Crystal record: Sn3PtS8 (C2/m)

The starting structure is that of SnS2 (P-3m1), with 1/4 of the Sn replaced by Pt in one ordered arrangement.

The geometry is from PBE+D3(BJ) (VASP, 450 eV cutoff) under symmetry constraints. Single-point runs followed with the hybrid HSE06 (VASP). Values from r2SCAN+rVV10 (VASP) follow a separate relaxation.

Computing times, on virtual CPUs of a shared server
Method | k-points | One run
PBE+D3(BJ) (VASP) | 7×4×2 | 5.3 min on 1 CPU
r2SCAN+rVV10 (VASP) | 7×4×2 | 3.6 min on 8 CPUs
HSE06 (VASP) | 4×2×1 | 7.5 min on 1 CPU
One run is the wall time to compute the 12-atom cell from scratch, at fixed geometry with those k-points, plus any analysis of its bands, orbitals and charges, which differs between methods.

The HSE06 k-mesh misses a band edge, which was reached by a step of 0.10 eV along the PBE+D3(BJ) bands. Spin-orbit coupling is left out of the properties listed below, though the crystal holds Pt. The formation energy's elemental references include the S8 molecule. In PBE+D3(BJ), the conduction edge lies off the points of symmetry and was only roughly located, which at times puts the electron mass 10% or more off. In PBE+D3(BJ), the valence edge lies off the points of symmetry and was only roughly located, which at times puts the hole mass 10% or more off.

Monoclinic, C2/m (No. 12), with a = 23.216 Å, b = 3.642 Å, c = 6.299 Å, β = 105.6°
S 4i (0.1830, 0, 0.515), 4i (0.0620, 0, 0.750), 4i (0.6839, 0, 0.020), 4i (0.5574, 0, 0.203)
Sn 4i (0.2506, 0, 0.250), 2d (0, 1/2, 1/2)
Pt 2a (0, 0, 0)

Sn has 6 S at 2.57 to 2.58 Å; Pt has 6 S at 2.40 to 2.41 Å.

Band gap (eV): PBE+D3(BJ) gives 0.96, HSE06 gives 1.68, r2SCAN+rVV10 gives 1.34
Formation energy (eV/atom): PBE+D3(BJ) gives −0.516
Volume per atom (Å³): PBE+D3(BJ) gives 21.37, r2SCAN+rVV10 gives 22.04
Harmonic-mean electron mass (m_e): PBE+D3(BJ) gives 0.548
Harmonic-mean hole mass (m_e): PBE+D3(BJ) gives 0.72

In PBE+D3(BJ) the gap is indirect; the valence edge is mainly S p; the conduction edge is mainly S p and Sn s.